Relaxed structures: MgHfN2

In MgHfN2, every Mg atom was replaced by Ca or Zn. Each began in the structure of MgHfN2, and the atoms and the lattice relaxed within its symmetry.

MgHfN2 (I41/amd), relaxed in SCAN+rVV10 (VASP):
{"group": "I4_1/amd", "origin": 2, "cell": {"a": 4.39, "c": 9.067}, "sites": [["Hf", "4a", 0, 0.25, 0.875], ["Mg", "4b", 0, 0.25, 0.375], ["N", "8e", 0, 0.25, 0.1149]]}

CaHfN2 (I41/amd), unstable to distortion according to a learned potential, relaxed in SCAN+rVV10 (VASP):
{"group": "I4_1/amd", "origin": 2, "cell": {"a": 4.635, "c": 9.453}, "sites": [["Ca", "4b", 0, 0.25, 0.375], ["Hf", "4a", 0, 0.25, 0.875], ["N", "8e", 0, 0.25, 0.104]]}

CaHfN2 (I41/amd), unstable to distortion according to a learned potential, relaxed in HSE06 (VASP):
{"group": "I4_1/amd", "origin": 2, "cell": {"a": 4.644, "c": 9.492}, "sites": [["Ca", "4b", 0, 0.25, 0.375], ["Hf", "4a", 0, 0.25, 0.875], ["N", "8e", 0, 0.25, 0.1033]]}

ZnHfN2 (I41/amd), unstable to distortion according to a learned potential, relaxed in PBEsol (Quantum ESPRESSO):
{"group": "I4_1/amd", "origin": 2, "cell": {"a": 4.344, "c": 9.502}, "sites": [["Hf", "4a", 0, 0.25, 0.875], ["N", "8e", 0, 0.25, 0.1064], ["Zn", "4b", 0, 0.25, 0.375]]}

ZnHfN2 (I41/amd), unstable to distortion according to a learned potential, relaxed in SCAN+rVV10 (VASP):
{"group": "I4_1/amd", "origin": 2, "cell": {"a": 4.328, "c": 9.482}, "sites": [["Hf", "4a", 0, 0.25, 0.875], ["N", "8e", 0, 0.25, 0.1059], ["Zn", "4b", 0, 0.25, 0.375]]}

ZnHfN2 (I41/amd), unstable to distortion according to a learned potential, relaxed in HSE06 (VASP):
{"group": "I4_1/amd", "origin": 2, "cell": {"a": 4.339, "c": 9.565}, "sites": [["Hf", "4a", 0, 0.25, 0.875], ["N", "8e", 0, 0.25, 0.1046], ["Zn", "4b", 0, 0.25, 0.375]]}
